Crystal record: Pt2CoPdSi8 (R-3m)

This crystal was built from Ru2CoNiSi8 (R-3m; itself made from CoSi2 by substitution) by replacing Ni by Pd, then replacing Ru by Pt.

How was it computed?
The geometry is from PBE (VASP, 450 eV cutoff) under symmetry constraints. Single-point runs followed with r2SCAN (VASP). Values from the machine-learned potential MACE-MPA-0 follow a separate relaxation.

Computing times, on virtual CPUs of a shared server
Method | k-points | One run
PBE (VASP) | 9×9×9 | 3.4 min on 4 CPUs
r2SCAN (VASP) | 9×9×9 | 6.9 min on 8 CPUs
MACE-MPA-0 | n/a | under 1 s on 1 CPU
One run is the wall time to compute the 12-atom cell from scratch, at fixed geometry with those k-points, plus any analysis of its bands, orbitals and charges, which differs between methods.

The density of states is a broadened average over interpolated bands, and can be 20% or more from the value at the Fermi level itself. The properties listed below are for a state with no moment on Co.

Where are the atoms?
The crystal is trigonal, R-3m (No. 166, hexagonal axes), with a = 4.002 Å, c = 39.938 Å. Its sites are Si 6c (0, 0, 0.0635), 6c (0, 0, 0.3108), 6c (0, 0, 0.1834), 6c (0, 0, 0.4431); Co 3b (0, 0, 1/2); Pd 3a (0, 0, 0); Pt 6c (0, 0, 0.2481).

What does the calculation predict?
Property | Method and value
Formation energy (eV/atom) | PBE gives −0.380, MACE-MPA-0 gives −0.361
Volume per atom (Å³) | PBE gives 15.39, MACE-MPA-0 gives 15.52
Bulk modulus (GPa) | MACE-MPA-0 gives 147
Density of states within 0.4 eV of E_F (states/eV per atom) | PBE gives 0.22, r2SCAN gives 0.18

It has no band gap in PBE.

What is known of its stability?
At 0 K, MACE-MPA-0 finds it unstable, with imaginary vibration at the zone centre (down to 35i cm⁻¹).